Relaxed structures: In2Ga3P4Sb

A uniaxial stress strained In2Ga3P4Sb along [010]. Positive strain is tensile. Indices refer to the conventional cell of the ordered crystal (Cm). The atoms and the rest of the lattice relaxed, so that the only stress is the imposed one.

In2Ga3P4Sb (Cm), -2.4% uniaxial strain along [010], relaxed in r2SCAN (VASP):
{"group": "Cm", "cell": {"a": 13.428, "b": 3.978, "c": 10.023, "beta": 118.37}, "sites": [["Ga", "2a", 0.0024, 0, 0.9978], ["Ga", "2a", 0.2213, 0, 0.8387], ["Ga", "2a", 0.2964, 0.5, 0.1936], ["In", "2a", 0.0924, 0.5, 0.3764], ["In", "2a", 0.3888, 0, 0.6], ["P", "2a", 0.1998, 0, 0.06], ["P", "2a", 0.296, 0.5, 0.4294], ["P", "2a", 0.4062, 0, 0.8659], ["P", "2a", 0.4826, 0.5, 0.2212], ["Sb", "2a", 0.1142, 0.5, 0.6672]]}

In2Ga3P4Sb (Cm), -2.4% uniaxial strain along [010], relaxed in PBEsol (VASP):
{"group": "Cm", "cell": {"a": 13.378, "b": 3.966, "c": 9.985, "beta": 118.39}, "sites": [["Ga", "2a", 0.2037, 0, 0.8065], ["Ga", "2a", 0.2786, 0.5, 0.161], ["Ga", "2a", 0.4974, 0.5, 0.0025], ["In", "2a", 0.1115, 0.5, 0.3998], ["In", "2a", 0.4076, 0, 0.6238], ["P", "2a", 0.0175, 0, 0.7791], ["P", "2a", 0.0937, 0.5, 0.1341], ["P", "2a", 0.2039, 0, 0.5703], ["P", "2a", 0.3002, 0.5, 0.9397], ["Sb", "2a", 0.386, 0, 0.3332]]}

In2Ga3P4Sb (Cm), -1.2% uniaxial strain along [010], relaxed in r2SCAN (VASP):
{"group": "Cm", "cell": {"a": 13.412, "b": 4.027, "c": 10.001, "beta": 118.62}, "sites": [["Ga", "2a", 0.2039, 0, 0.8067], ["Ga", "2a", 0.2789, 0.5, 0.1619], ["Ga", "2a", 0.4977, 0.5, 0.0027], ["In", "2a", 0.1117, 0.5, 0.4007], ["In", "2a", 0.4083, 0, 0.6244], ["P", "2a", 0.0171, 0, 0.7784], ["P", "2a", 0.0934, 0.5, 0.1336], ["P", "2a", 0.2038, 0, 0.57], ["P", "2a", 0.2997, 0.5, 0.9395], ["Sb", "2a", 0.3855, 0, 0.3322]]}

In2Ga3P4Sb (Cm), -1.2% uniaxial strain along [010], relaxed in PBEsol (VASP):
{"group": "Cm", "cell": {"a": 13.362, "b": 4.014, "c": 9.962, "beta": 118.65}, "sites": [["Ga", "2a", 0.0024, 0, 0.9971], ["Ga", "2a", 0.2212, 0, 0.8384], ["Ga", "2a", 0.296, 0.5, 0.1932], ["In", "2a", 0.0917, 0.5, 0.3754], ["In", "2a", 0.388, 0, 0.5995], ["P", "2a", 0.2003, 0, 0.0609], ["P", "2a", 0.2964, 0.5, 0.4303], ["P", "2a", 0.4068, 0, 0.8665], ["P", "2a", 0.4828, 0.5, 0.2213], ["Sb", "2a", 0.1144, 0.5, 0.6675]]}

In2Ga3P4Sb (Cm), +1.2% uniaxial strain along [010], relaxed in r2SCAN (VASP):
{"group": "Cm", "cell": {"a": 13.383, "b": 4.125, "c": 9.958, "beta": 119.14}, "sites": [["Ga", "2a", 0.0021, 0, 0.9967], ["Ga", "2a", 0.2204, 0, 0.8368], ["Ga", "2a", 0.2956, 0.5, 0.1927], ["In", "2a", 0.0906, 0.5, 0.3741], ["In", "2a", 0.3873, 0, 0.598], ["P", "2a", 0.2011, 0, 0.0614], ["P", "2a", 0.2967, 0.5, 0.4312], ["P", "2a", 0.4074, 0, 0.8676], ["P", "2a", 0.4835, 0.5, 0.2226], ["Sb", "2a", 0.1152, 0.5, 0.669]]}

In2Ga3P4Sb (Cm), +1.2% uniaxial strain along [010], relaxed in PBEsol (VASP):
{"group": "Cm", "cell": {"a": 13.331, "b": 4.112, "c": 9.917, "beta": 119.19}, "sites": [["Ga", "2a", 0.2045, 0, 0.8073], ["Ga", "2a", 0.2793, 0.5, 0.1627], ["Ga", "2a", 0.4978, 0.5, 0.0038], ["In", "2a", 0.113, 0.5, 0.4019], ["In", "2a", 0.4096, 0, 0.6264], ["P", "2a", 0.0166, 0, 0.7779], ["P", "2a", 0.0924, 0.5, 0.1323], ["P", "2a", 0.2032, 0, 0.5684], ["P", "2a", 0.2988, 0.5, 0.938], ["Sb", "2a", 0.3849, 0, 0.3313]]}

In2Ga3P4Sb (Cm), +2.4% uniaxial strain along [010], relaxed in r2SCAN (VASP):
{"group": "Cm", "cell": {"a": 13.369, "b": 4.174, "c": 9.937, "beta": 119.41}, "sites": [["Ga", "2a", 0.2045, 0, 0.8074], ["Ga", "2a", 0.2798, 0.5, 0.1636], ["Ga", "2a", 0.498, 0.5, 0.0037], ["In", "2a", 0.1132, 0.5, 0.4027], ["In", "2a", 0.4101, 0, 0.6267], ["P", "2a", 0.0162, 0, 0.7771], ["P", "2a", 0.0923, 0.5, 0.1319], ["P", "2a", 0.2031, 0, 0.5683], ["P", "2a", 0.2985, 0.5, 0.9381], ["Sb", "2a", 0.3845, 0, 0.3305]]}

In2Ga3P4Sb (Cm), +2.4% uniaxial strain along [010], relaxed in PBEsol (VASP):
{"group": "Cm", "cell": {"a": 13.316, "b": 4.161, "c": 9.895, "beta": 119.48}, "sites": [["Ga", "2a", 0.0021, 0, 0.9958], ["Ga", "2a", 0.2205, 0, 0.8368], ["Ga", "2a", 0.2953, 0.5, 0.1924], ["In", "2a", 0.0897, 0.5, 0.3728], ["In", "2a", 0.3865, 0, 0.5974], ["P", "2a", 0.2016, 0, 0.0625], ["P", "2a", 0.2971, 0.5, 0.4321], ["P", "2a", 0.4081, 0, 0.8683], ["P", "2a", 0.4837, 0.5, 0.2224], ["Sb", "2a", 0.1155, 0.5, 0.6694]]}

In2Ga3P4Sb (Cm), +2.4% uniaxial strain along [010], other dimensions held, relaxed in r2SCAN (VASP):
{"group": "Cm", "cell": {"a": 13.397, "b": 4.174, "c": 9.979, "beta": 118.88}, "sites": [["Ga", "2a", 0.2044, 0, 0.8073], ["Ga", "2a", 0.28, 0.5, 0.1639], ["Ga", "2a", 0.4981, 0.5, 0.0035], ["In", "2a", 0.1129, 0.5, 0.4027], ["In", "2a", 0.4099, 0, 0.6264], ["P", "2a", 0.016, 0, 0.7768], ["P", "2a", 0.0925, 0.5, 0.1323], ["P", "2a", 0.2031, 0, 0.5683], ["P", "2a", 0.2987, 0.5, 0.9384], ["Sb", "2a", 0.3845, 0, 0.3305]]}

In2Ga3P4Sb (Cm), +2.4% uniaxial strain along [010], other dimensions held, relaxed in PBEsol (VASP):
{"group": "Cm", "cell": {"a": 13.346, "b": 4.161, "c": 9.94, "beta": 118.91}, "sites": [["Ga", "2a", 0.002, 0, 0.9961], ["Ga", "2a", 0.2203, 0, 0.8365], ["Ga", "2a", 0.2954, 0.5, 0.1926], ["In", "2a", 0.0899, 0.5, 0.3732], ["In", "2a", 0.3868, 0, 0.5974], ["P", "2a", 0.2014, 0, 0.0622], ["P", "2a", 0.297, 0.5, 0.4321], ["P", "2a", 0.4078, 0, 0.8679], ["P", "2a", 0.4839, 0.5, 0.2229], ["Sb", "2a", 0.1155, 0.5, 0.6693]]}
